Crystal record: TaNb2As5 (Cmc21)

TaNb2As5 was built from Ta3N5 (Cmcm) by replacing 66.7% of the Ta by Nb in an ordered pattern, then replacing N by As.

PBEsol: plane-wave DFT (our DFT code), gave the structure
PET-OMat-S: machine-learned potential, relaxed for itself
TASK: meta-GGA DFT (VASP), at the PBEsol geometry
r2SCAN: meta-GGA DFT (VASP), relaxed for itself

Computing times, on virtual CPUs of a shared AMD EPYC server
Method | k-points | One run
PBEsol (our DFT code) | 7×7×3 | 2.3 min on 1 CPU
TASK (VASP) | 7×7×3 | not given
r2SCAN (VASP) | 7×7×3 | not given
HSE06 (our DFT code) | 4×4×2 | 79 s on 4 CPUs
HISS (our DFT code) | 4×4×2 | 1.7 min on 4 CPUs
PET-OMat-S | n/a | under 1 s on 1 CPU
One run is the wall time to compute the 16-atom cell from scratch, at fixed geometry with those k-points, plus any analysis of its bands, orbitals and charges, which differs between methods.

An atom moved by 1.4 Å as the cell relaxed, so its bonds may not be those that it was built with. The cell's proportions changed by 27% as it relaxed. TASK is a meta-GGA for band gaps, whose exchange depends strongly on the kinetic energy density, with LDA correlation. The density of states is a broadened average over interpolated bands, and can be 20% or more from the value at the Fermi level itself.

Orthorhombic, Cmc21 (No. 36), with a = 5.059 Å, b = 11.076 Å, c = 10.552 Å
As 4a (0, 0.3626, 0.2503), 4a (0, 0.0266, 0.8813), 4a (0, 0.0301, 0.6136), 4a (0, 0.6168, 0.4247), 4a (0, 0.6154, 0.0778)
Nb 4a (0, 0.2166, 0.7509), 4a (0, 0.1944, 0.0758)
Ta 4a (0, 0.1966, 0.4257)

Formation energy (eV/atom): PBEsol gives −0.217, PET-OMat-S gives −0.194, r2SCAN gives −0.257
Volume per atom (Å³): PBEsol gives 18.47, PET-OMat-S gives 20.05, r2SCAN gives 21.28
Density of states within 0.4 eV of E_F (states/eV per atom): PBEsol gives 0.51, TASK gives 0.43, r2SCAN gives 0.53

It has no band gap in PBEsol, and the states at the Fermi level are mainly Nb d and As p.

At 0 K, PET-OMat-S finds almost no stiffness against one strain.